AsAlNP (P2221)

This crystal was built from GaAlNP (P2221; itself made from GaP by substitution) by replacing Ga by As.

r2SCAN: meta-GGA DFT (our DFT code), gave the structure
PBEsol: plane-wave DFT (our DFT code), relaxed for itself
PET-OMAD-S: machine-learned potential, relaxed for itself

Computing times, on virtual CPUs of a shared AMD EPYC server
Method | k-points | One run
r2SCAN (our DFT code) | 7×7×7 | 74 s on 1 CPU
r2SCAN (VASP) | 7×7×7 | not given
PBEsol (our DFT code) | 7×7×7 | 43 s on 1 CPU
r2SCAN+rVV10 (VASP) | 7×7×7 | not given
MGGAC (VASP) | 7×7×7 | not given
HSE06 (our DFT code) | 6×6×6 | 2.4 min on 2 CPUs
PET-OMAD-S | n/a | under 1 s on 1 CPU
One run is the wall time to compute the 8-atom cell from scratch, at fixed geometry with those k-points, plus any analysis of its bands, orbitals and charges, which differs between methods.

A machine-learned potential finds that this structure, once disturbed, distorts and gains at least 182 meV per atom. The formation energy's elemental references include orthorhombic P. The density of states is a broadened average over interpolated bands, and can be 20% or more from the value at the Fermi level itself.

The crystal is orthorhombic (P2221). Its primitive cell in fractional coordinates:
a, b, c = 5.353, 4.725, 5.218 Å; α, β, γ = 90°, 90°, 90°
N 0.8315 0 0
N 0.1685 0 0.5
Al 0 0.8051 0.75
Al 0 0.1949 0.25
P 0.2676 0.5 0
P 0.7324 0.5 0.5
As 0.5 0.1673 0.75
As 0.5 0.8327 0.25

Property | Method and value
Formation energy (eV/atom) | r2SCAN gives −0.107, PBEsol gives −0.092, PET-OMAD-S gives −0.112
Volume per atom (Å³) | r2SCAN gives 16.50, PBEsol gives 16.12, PET-OMAD-S gives 15.93
Density of states at E_F (states/eV per atom) | r2SCAN gives 0.09, PBEsol gives 0.13
Highest phonon at Γ (cm⁻¹) | PBEsol gives 783, PET-OMAD-S gives 773

It has no band gap in r2SCAN, and the states at the Fermi level are mainly N p and As p. It has none in HSE06 either.

At 0 K, PBEsol finds it unstable, with imaginary vibration at the zone centre (down to 286i cm⁻¹).